Relaxed structures: InGaO3

In InGaO3, every Ga atom was replaced by Al or Sc. Each began in the structure of InGaO3, and the atoms and the lattice relaxed within its symmetry.

InGaO3 (R32), relaxed in revTPSS (VASP):
{"group": "R32", "cell": {"a": 5.315, "c": 13.96}, "sites": [["Ga", "6c", 0, 0, 0.3947], ["In", "6c", 0, 0, 0.1079], ["O", "9d", 0, 0.3241, 0], ["O", "9e", 0, 0.7236, 0.5]]}

InGaO3 (R32), relaxed in PBEsol (SIESTA):
{"group": "R32", "cell": {"a": 5.329, "c": 13.933}, "sites": [["Ga", "6c", 0, 0, 0.3935], ["In", "6c", 0, 0, 0.1094], ["O", "9d", 0, 0.3214, 0], ["O", "9e", 0, 0.7243, 0.5]]}

InAlO3 (R32), relaxed in PBEsol (SIESTA):
{"group": "R32", "cell": {"a": 5.235, "c": 13.593}, "sites": [["Al", "6c", 0, 0, 0.3958], ["In", "6c", 0, 0, 0.109], ["O", "9d", 0, 0.337, 0], ["O", "9e", 0, 0.732, 0.5]]}

InScO3 (R32), relaxed in PBE (VASP):
{"group": "R32", "cell": {"a": 5.465, "c": 14.665}, "sites": [["In", "6c", 0, 0, 0.1064], ["O", "9d", 0, 0.3091, 0], ["O", "9e", 0, 0.7115, 0.5], ["Sc", "6c", 0, 0, 0.3941]]}

InScO3 (R32), relaxed in LDA (GPAW):
{"group": "R32", "cell": {"a": 5.342, "c": 14.292}, "sites": [["In", "6c", 0, 0, 0.1067], ["O", "9d", 0, 0.3077, 0], ["O", "9e", 0, 0.7119, 0.5], ["Sc", "6c", 0, 0, 0.3939]]}

InScO3 (R32), relaxed in revTPSS (VASP):
{"group": "R32", "cell": {"a": 5.456, "c": 14.545}, "sites": [["In", "6c", 0, 0, 0.1064], ["O", "9d", 0, 0.3067, 0], ["O", "9e", 0, 0.7123, 0.5], ["Sc", "6c", 0, 0, 0.394]]}

InScO3 (R32), relaxed in PBEsol (SIESTA):
{"group": "R32", "cell": {"a": 5.433, "c": 14.444}, "sites": [["In", "6c", 0, 0, 0.1076], ["O", "9d", 0, 0.3088, 0], ["O", "9e", 0, 0.7155, 0.5], ["Sc", "6c", 0, 0, 0.3929]]}

InAlO3 (R32), held on the lattice of InGaO3, relaxed in PBE (VASP):
{"group": "R32", "cell": {"a": 5.345, "c": 14.124}, "sites": [["Al", "6c", 0, 0, 0.3975], ["In", "6c", 0, 0, 0.1071], ["O", "9d", 0, 0.3378, 0], ["O", "9e", 0, 0.73, 0.5]]}

InAlO3 (R32), held on the lattice of InGaO3, relaxed in PBEsol (SIESTA):
{"group": "R32", "cell": {"a": 5.329, "c": 13.933}, "sites": [["Al", "6c", 0, 0, 0.3964], ["In", "6c", 0, 0, 0.1084], ["O", "9d", 0, 0.3357, 0], ["O", "9e", 0, 0.7317, 0.5]]}
